Relaxed structures: SbSCl

In SbSCl, every Sb atom was replaced by P, As or Bi. Each began in the structure of SbSCl, and the atoms and the lattice relaxed within its symmetry.

SbSCl (P3m1), relaxed in rev-vdW-DF2 (VASP):
{"group": "P3m1", "cell": {"a": 3.906, "c": 5.98}, "sites": [["Cl", "1c", "2/3", "1/3", 0.705], ["S", "1b", "1/3", "2/3", 0.2419], ["Sb", "1a", 0, 0, 0.0029]]}

SbSCl (P3m1), relaxed in rVV10 (Quantum ESPRESSO):
{"group": "P3m1", "cell": {"a": 3.962, "c": 5.922}, "sites": [["Cl", "1c", "2/3", "1/3", 0.7], ["S", "1b", "1/3", "2/3", 0.2453], ["Sb", "1a", 0, 0, 0.0045]]}

SbSCl (P3m1), relaxed in r2SCAN+D3(BJ) (VASP):
{"group": "P3m1", "cell": {"a": 3.888, "c": 6.029}, "sites": [["Cl", "1c", "2/3", "1/3", 0.7101], ["S", "1b", "1/3", "2/3", 0.2365], ["Sb", "1a", 0, 0, 0.0032]]}

SbSCl (P3m1), relaxed in HSE06+D3(BJ) (VASP):
{"group": "P3m1", "cell": {"a": 3.851, "c": 5.886}, "sites": [["Cl", "1c", "2/3", "1/3", 0.7065], ["S", "1b", "1/3", "2/3", 0.2404], ["Sb", "1a", 0, 0, 0.0029]]}

PSCl (P3m1), unstable to distortion according to a learned potential, relaxed in rVV10 (Quantum ESPRESSO):
{"group": "P3m1", "cell": {"a": 3.524, "c": 5.857}, "sites": [["Cl", "1c", "2/3", "1/3", 0.7168], ["P", "1a", 0, 0, 0.0068], ["S", "1b", "1/3", "2/3", 0.2263]]}

PSCl (P3m1), unstable to distortion according to a learned potential, relaxed in r2SCAN+D3(BJ) (VASP):
{"group": "P3m1", "cell": {"a": 3.451, "c": 5.896}, "sites": [["Cl", "1c", "2/3", "1/3", 0.7249], ["P", "1a", 0, 0, 0.0054], ["S", "1b", "1/3", "2/3", 0.2195]]}

PSCl (P3m1), unstable to distortion according to a learned potential, relaxed in HSE06+D3(BJ) (VASP):
{"group": "P3m1", "cell": {"a": 3.409, "c": 5.798}, "sites": [["Cl", "1c", "2/3", "1/3", 0.7247], ["P", "1a", 0, 0, 0.0046], ["S", "1b", "1/3", "2/3", 0.2204]]}

AsSCl (P3m1), relaxed in HSE06+D3(BJ) (VASP):
{"group": "P3m1", "cell": {"a": 3.56, "c": 5.862}, "sites": [["As", "1a", 0, 0, 0.0036], ["Cl", "1c", "2/3", "1/3", 0.7172], ["S", "1b", "1/3", "2/3", 0.2289]]}

BiSCl (P3m1), relaxed in rev-vdW-DF2 (VASP):
{"group": "P3m1", "cell": {"a": 4.028, "c": 5.981}, "sites": [["Bi", "1a", 0, 0, 0.0028], ["Cl", "1c", "2/3", "1/3", 0.7039], ["S", "1b", "1/3", "2/3", 0.2431]]}

BiSCl (P3m1), relaxed in rVV10 (Quantum ESPRESSO):
{"group": "P3m1", "cell": {"a": 4.074, "c": 5.898}, "sites": [["Bi", "1a", 0, 0, 0.0036], ["Cl", "1c", "2/3", "1/3", 0.6986], ["S", "1b", "1/3", "2/3", 0.2477]]}

BiSCl (P3m1), relaxed in HSE06+D3(BJ) (VASP):
{"group": "P3m1", "cell": {"a": 3.984, "c": 5.847}, "sites": [["Bi", "1a", 0, 0, 0.0031], ["Cl", "1c", "2/3", "1/3", 0.7036], ["S", "1b", "1/3", "2/3", 0.2432]]}

AsSCl (P3m1), held on the lattice of SbSCl, relaxed in rev-vdW-DF2 (VASP):
{"group": "P3m1", "cell": {"a": 3.906, "c": 5.979}, "sites": [["As", "1a", 0, 0, 0.0033], ["Cl", "1c", "2/3", "1/3", 0.7353], ["S", "1b", "1/3", "2/3", 0.2111]]}

AsSCl (P3m1), held on the lattice of SbSCl, relaxed in rVV10 (Quantum ESPRESSO):
{"group": "P3m1", "cell": {"a": 3.962, "c": 5.922}, "sites": [["As", "1a", 0, 0, 0.0049], ["Cl", "1c", "2/3", "1/3", 0.7292], ["S", "1b", "1/3", "2/3", 0.2158]]}

AsSCl (P3m1), held on the lattice of SbSCl, relaxed in r2SCAN+D3(BJ) (VASP):
{"group": "P3m1", "cell": {"a": 3.888, "c": 6.029}, "sites": [["As", "1a", 0, 0, 0.0037], ["Cl", "1c", "2/3", "1/3", 0.7403], ["S", "1b", "1/3", "2/3", 0.2058]]}

AsSCl (P3m1), held on the lattice of SbSCl, relaxed in HSE06+D3(BJ) (VASP):
{"group": "P3m1", "cell": {"a": 3.851, "c": 5.886}, "sites": [["As", "1a", 0, 0, 0.0033], ["Cl", "1c", "2/3", "1/3", 0.7381], ["S", "1b", "1/3", "2/3", 0.2085]]}
